Crystal record: NbFe4Pd (F-43m)

The starting structure is a calculated one from the Alexandria database (agm001174971).

Structure relaxed by r2SCAN in our DFT code. Also run on that structure: PBEsol+SOC (VASP). Relaxed separately: the hybrid HSE06 (our DFT code) and PBEsol (our DFT code).

Computing times, on virtual CPUs of a shared AMD EPYC server
Method | k-points | One run
r2SCAN (our DFT code) | 10×10×10 | 79 s on 1 CPU
PBEsol (our DFT code) | 10×10×10 | 80 s on 1 CPU
PBEsol+SOC (VASP) | 10×10×10 | not given
r2SCAN+rVV10 (our DFT code) | 10×10×10 | 46 s on 1 CPU
OFR2 (VASP) | 10×10×10 | not given
HSE06 (our DFT code) | 8×8×8 | 61 s on 12 CPUs
HISS (our DFT code) | 8×8×8 | 69 s on 12 CPUs
PBEsol+DMFT (w2dynamics) | 16×16×16 | not given
One run is the wall time to compute the 6-atom cell from scratch, at fixed geometry with those k-points, plus any analysis of its bands, orbitals and charges, which differs between methods. DMFT's k-points and times are for primitive cells, which can have fewer atoms, and one run covers its bands and all the iterations of its loop.

r2SCAN tends to overstate a metal's moments. HSE06 tends to make a metal's bands too wide and its moments too large, so a GGA is often nearer to measurement. The density of states is a broadened average over interpolated bands, and can be 20% or more from the value at the Fermi level itself. The spins were started parallel, and another order may lie lower.

The crystal is cubic (F-43m). Its primitive cell in extended XYZ format, in Å:
6
Lattice="0 3.41 3.41 3.41 0 3.41 3.41 3.41 0" pbc="T T T"
Fe 4.269 2.551 4.269
Fe 4.269 4.269 2.551
Fe 2.551 2.551 2.551
Fe 2.551 4.269 4.269
Nb 0 0 0
Pd 5.115 5.115 5.115

Formation energy (eV/atom): r2SCAN gives −0.070, HSE06 gives −0.052, PBEsol gives −0.167
Spin moment per atom (μB): r2SCAN gives 1.51, HSE06 gives 1.60, PBEsol gives 1.06, PBEsol+SOC gives 1.24
Volume per atom (Å³): r2SCAN gives 13.22, HSE06 gives 13.75, PBEsol gives 12.27
Bulk modulus (GPa): HSE06 gives 147, PBEsol gives 221
Density of states at E_F (states/eV per atom): r2SCAN gives 0.59, HSE06 gives 0.60, PBEsol gives 1.02, PBEsol+SOC gives 1.07
Shear modulus (GPa): PBEsol gives 117
Debye temperature from elasticity (K): PBEsol gives 503
Highest phonon at Γ (cm⁻¹): r2SCAN gives 423, HSE06 gives 340, PBEsol gives 372

It has no band gap in r2SCAN. It has none in HSE06 or HISS either. The machine-learned potential MACE-MPA-0 disagrees on the highest TO phonon at Γ, giving 224 cm⁻¹. Dynamical mean-field theory (PBEsol+DMFT in w2dynamics; U = 6.6 eV and J = 0.82 eV on Fe d; U = 3 eV and J = 0.48 eV on Nb d; U = 5.1 eV and J = 0.7 eV on Pd d) describes the paramagnet at 600 K. Such results depend on U and J. The paramagnet is a metal whose quasiparticles are damped, so its mass enhancement is rough. It has a mass enhancement of 3.3 and unscreened d moments of up to 1.4 μB.

At 0 K, r2SCAN finds no imaginary vibration at the zone centre.